Relaxed structures: SnGe8Si3

In SnGe8Si3, one Ge atom in 32 (site 1 of 8) was replaced by P or As. All runs used one cell of 48 atoms, in which the atoms and the lattice relaxed.

SnGe8Si3 (P3m1), relaxed in r2SCAN+rVV10:
{"group": "P3m1", "cell": {"a": 3.997, "c": 19.79}, "sites": [["Ge", "1a", 0, 0, 0.0158], ["Ge", "1a", 0, 0, 0.362], ["Ge", "1a", 0, 0, 0.4867], ["Ge", "1a", 0, 0, 0.808], ["Ge", "1c", "2/3", "1/3", 0.3207], ["Ge", "1c", "2/3", "1/3", 0.6473], ["Ge", "1c", "2/3", "1/3", 0.8498], ["Ge", "1c", "2/3", "1/3", 0.9739], ["Si", "1a", 0, 0, 0.1369], ["Si", "1a", 0, 0, 0.6863], ["Si", "1c", "2/3", "1/3", 0.5252], ["Sn", "1c", "2/3", "1/3", 0.1875]]}

P substituting for Ge (site 1 of 8) in SnGe8Si3 (P3m1), 1 in 32, spin-polarized, relaxed in r2SCAN:
{"group": "P3m1", "cell": {"a": 8.026, "c": 19.79}, "sites": [["Ge", "1a", 0, 0, 0.3624], ["Ge", "1a", 0, 0, 0.4872], ["Ge", "1a", 0, 0, 0.8078], ["Ge", "1b", "1/3", "2/3", 0.3215], ["Ge", "1b", "1/3", "2/3", 0.6473], ["Ge", "1b", "1/3", "2/3", 0.8496], ["Ge", "1b", "1/3", "2/3", 0.9736], ["Ge", "3d", 0.0036, 0.5018, 0.0174], ["Ge", "3d", 0.3314, 0.1657, 0.3198], ["Ge", "3d", 0.3321, 0.166, 0.8504], ["Ge", "3d", 0.3337, 0.1668, 0.6474], ["Ge", "3d", 0.334, 0.167, 0.9752], ["Ge", "3d", 0.5001, 0.0001, 0.8086], ["Ge", "3d", 0.5002, 0.0004, 0.4864], ["Ge", "3d", 0.5004, 0.0009, 0.3612], ["P", "1a", 0, 0, 0.0148], ["Si", "1a", 0, 0, 0.1317], ["Si", "1a", 0, 0, 0.6859], ["Si", "1b", "1/3", "2/3", 0.5247], ["Si", "3d", 0, 0.5, 0.6864], ["Si", "3d", 0.0016, 0.5008, 0.1381], ["Si", "3d", 0.3337, 0.1668, 0.5251], ["Sn", "1b", "1/3", "2/3", 0.1886], ["Sn", "3d", 0.3309, 0.1655, 0.1855]]}

P substituting for Ge (site 1 of 8) in SnGe8Si3 (P3m1), 1 in 32, spin-polarized, relaxed in PBEsol:
{"group": "P3m1", "cell": {"a": 8.012, "c": 19.786}, "sites": [["Ge", "1a", 0, 0, 0.3628], ["Ge", "1a", 0, 0, 0.4877], ["Ge", "1a", 0, 0, 0.8071], ["Ge", "1b", "1/3", "2/3", 0.3223], ["Ge", "1b", "1/3", "2/3", 0.6474], ["Ge", "1b", "1/3", "2/3", 0.8489], ["Ge", "1b", "1/3", "2/3", 0.9728], ["Ge", "3d", 0.0046, 0.5023, 0.0172], ["Ge", "3d", 0.3311, 0.1655, 0.32], ["Ge", "3d", 0.3314, 0.1657, 0.8499], ["Ge", "3d", 0.3324, 0.1662, 0.975], ["Ge", "3d", 0.3337, 0.1669, 0.6475], ["Ge", "3d", 0.5002, 0.0003, 0.8083], ["Ge", "3d", 0.5002, 0.0003, 0.4869], ["Ge", "3d", 0.5006, 0.0011, 0.3616], ["P", "1a", 0, 0, 0.015], ["Si", "1a", 0, 0, 0.131], ["Si", "1a", 0, 0, 0.6855], ["Si", "1b", "1/3", "2/3", 0.525], ["Si", "3d", 0.0001, 0.5, 0.6863], ["Si", "3d", 0.0025, 0.5012, 0.1375], ["Si", "3d", 0.3337, 0.1669, 0.5253], ["Sn", "1b", "1/3", "2/3", 0.19], ["Sn", "3d", 0.3306, 0.1653, 0.1861]]}

P substituting for Ge (site 1 of 8) in SnGe8Si3 (P3m1), 1 in 32, spin-polarized, relaxed in r2SCAN+rVV10:
{"group": "P3m1", "cell": {"a": 7.999, "c": 19.729}, "sites": [["Ge", "1a", 0, 0, 0.3625], ["Ge", "1a", 0, 0, 0.4872], ["Ge", "1a", 0, 0, 0.808], ["Ge", "1b", "1/3", "2/3", 0.3216], ["Ge", "1b", "1/3", "2/3", 0.6473], ["Ge", "1b", "1/3", "2/3", 0.8497], ["Ge", "1b", "1/3", "2/3", 0.9736], ["Ge", "3d", 0.0034, 0.5017, 0.0173], ["Ge", "3d", 0.3313, 0.1656, 0.3198], ["Ge", "3d", 0.3322, 0.1661, 0.8504], ["Ge", "3d", 0.3337, 0.1668, 0.6475], ["Ge", "3d", 0.3343, 0.1671, 0.9752], ["Ge", "3d", 0.5001, 0.0001, 0.8087], ["Ge", "3d", 0.5002, 0.0005, 0.4863], ["Ge", "3d", 0.5005, 0.001, 0.3611], ["P", "1a", 0, 0, 0.0145], ["Si", "1a", 0, 0, 0.1314], ["Si", "1a", 0, 0, 0.686], ["Si", "1b", "1/3", "2/3", 0.5246], ["Si", "3d", 0, 0.5, 0.6865], ["Si", "3d", 0.0014, 0.5007, 0.1381], ["Si", "3d", 0.3337, 0.1669, 0.525], ["Sn", "1b", "1/3", "2/3", 0.1887], ["Sn", "3d", 0.3307, 0.1653, 0.1857]]}

As substituting for Ge (site 1 of 8) in SnGe8Si3 (P3m1), 1 in 32, relaxed in r2SCAN:
{"group": "P3m1", "cell": {"a": 8.042, "c": 19.823}, "sites": [["As", "1a", 0, 0, 0.015], ["Ge", "1a", 0, 0, 0.362], ["Ge", "1a", 0, 0, 0.4869], ["Ge", "1a", 0, 0, 0.8083], ["Ge", "1b", "1/3", "2/3", 0.3218], ["Ge", "1b", "1/3", "2/3", 0.6471], ["Ge", "1b", "1/3", "2/3", 0.8489], ["Ge", "1b", "1/3", "2/3", 0.973], ["Ge", "3d", 0.0003, 0.5001, 0.8079], ["Ge", "3d", 0.0035, 0.5017, 0.0172], ["Ge", "3d", 0.3326, 0.1663, 0.3207], ["Ge", "3d", 0.3333, 0.1666, 0.6474], ["Ge", "3d", 0.3336, 0.1668, 0.8492], ["Ge", "3d", 0.3426, 0.1713, 0.9735], ["Ge", "3d", 0.5002, 0.0003, 0.4868], ["Ge", "3d", 0.5003, 0.0005, 0.3617], ["Si", "1a", 0, 0, 0.137], ["Si", "1a", 0, 0, 0.6862], ["Si", "1b", "1/3", "2/3", 0.5247], ["Si", "3d", 0.0002, 0.5001, 0.6859], ["Si", "3d", 0.0014, 0.5007, 0.138], ["Si", "3d", 0.3333, 0.1667, 0.5251], ["Sn", "1b", "1/3", "2/3", 0.1886], ["Sn", "3d", 0.3337, 0.1668, 0.1868]]}

As substituting for Ge (site 1 of 8) in SnGe8Si3 (P3m1), 1 in 32, relaxed in PBEsol:
{"group": "P3m1", "cell": {"a": 8.033, "c": 19.805}, "sites": [["As", "1a", 0, 0, 0.0152], ["Ge", "1a", 0, 0, 0.3622], ["Ge", "1a", 0, 0, 0.4872], ["Ge", "1a", 0, 0, 0.8077], ["Ge", "1b", "1/3", "2/3", 0.3229], ["Ge", "1b", "1/3", "2/3", 0.6469], ["Ge", "1b", "1/3", "2/3", 0.8482], ["Ge", "1b", "1/3", "2/3", 0.9723], ["Ge", "3d", 0.0001, 0.5001, 0.8076], ["Ge", "3d", 0.0046, 0.5023, 0.0172], ["Ge", "3d", 0.3323, 0.1662, 0.3207], ["Ge", "3d", 0.3332, 0.1666, 0.6475], ["Ge", "3d", 0.3332, 0.1666, 0.8487], ["Ge", "3d", 0.3423, 0.1711, 0.9733], ["Ge", "3d", 0.5002, 0.0005, 0.4872], ["Ge", "3d", 0.5004, 0.0009, 0.362], ["Si", "1a", 0, 0, 0.137], ["Si", "1a", 0, 0, 0.6858], ["Si", "1b", "1/3", "2/3", 0.5246], ["Si", "3d", 0.0004, 0.5002, 0.6857], ["Si", "3d", 0.0028, 0.5014, 0.1377], ["Si", "3d", 0.3332, 0.1666, 0.5253], ["Sn", "1b", "1/3", "2/3", 0.1903], ["Sn", "3d", 0.3339, 0.167, 0.187]]}

As substituting for Ge (site 1 of 8) in SnGe8Si3 (P3m1), 1 in 32, relaxed in r2SCAN+rVV10:
{"group": "P3m1", "cell": {"a": 8.009, "c": 19.777}, "sites": [["As", "1a", 0, 0, 0.0149], ["Ge", "1a", 0, 0, 0.3622], ["Ge", "1a", 0, 0, 0.4869], ["Ge", "1a", 0, 0, 0.8082], ["Ge", "1b", "1/3", "2/3", 0.3217], ["Ge", "1b", "1/3", "2/3", 0.6469], ["Ge", "1b", "1/3", "2/3", 0.8491], ["Ge", "1b", "1/3", "2/3", 0.973], ["Ge", "3d", 0.0003, 0.5001, 0.8077], ["Ge", "3d", 0.0035, 0.5017, 0.0172], ["Ge", "3d", 0.3325, 0.1663, 0.3206], ["Ge", "3d", 0.3333, 0.1667, 0.6473], ["Ge", "3d", 0.3338, 0.1669, 0.8495], ["Ge", "3d", 0.3429, 0.1714, 0.9736], ["Ge", "3d", 0.5002, 0.0004, 0.4867], ["Ge", "3d", 0.5003, 0.0006, 0.3618], ["Si", "1a", 0, 0, 0.1367], ["Si", "1a", 0, 0, 0.6862], ["Si", "1b", "1/3", "2/3", 0.5246], ["Si", "3d", 0.0002, 0.5001, 0.6859], ["Si", "3d", 0.0014, 0.5007, 0.1379], ["Si", "3d", 0.3333, 0.1667, 0.5251], ["Sn", "1b", "1/3", "2/3", 0.1888], ["Sn", "3d", 0.3335, 0.1668, 0.1869]]}
